Relaxed structures: NbFe6Ge6

In NbFe6Ge6, every Ge atom was replaced by Si, Sn or Pb. Each began in the structure of NbFe6Ge6, and the atoms and the lattice relaxed within its symmetry.

NbFe6Ge6 (P6/mmm), spin-polarized, relaxed in PBEsol (VASP):
{"group": "P6/mmm", "cell": {"a": 4.918, "c": 7.934}, "sites": [["Fe", "6i", 0, 0.5, 0.2497], ["Ge", "2c", "1/3", "2/3", 0], ["Ge", "2d", "1/3", "2/3", 0.5], ["Ge", "2e", 0, 0, 0.3366], ["Nb", "1a", 0, 0, 0]]}

NbFe6Si6 (P6/mmm), held on the lattice of NbFe6Ge6, spin-polarized, relaxed in PBEsol (VASP):
{"group": "P6/mmm", "cell": {"a": 4.918, "c": 7.934}, "sites": [["Fe", "6i", 0, 0.5, 0.2511], ["Nb", "1a", 0, 0, 0], ["Si", "2c", "1/3", "2/3", 0], ["Si", "2d", "1/3", "2/3", 0.5], ["Si", "2e", 0, 0, 0.34]]}
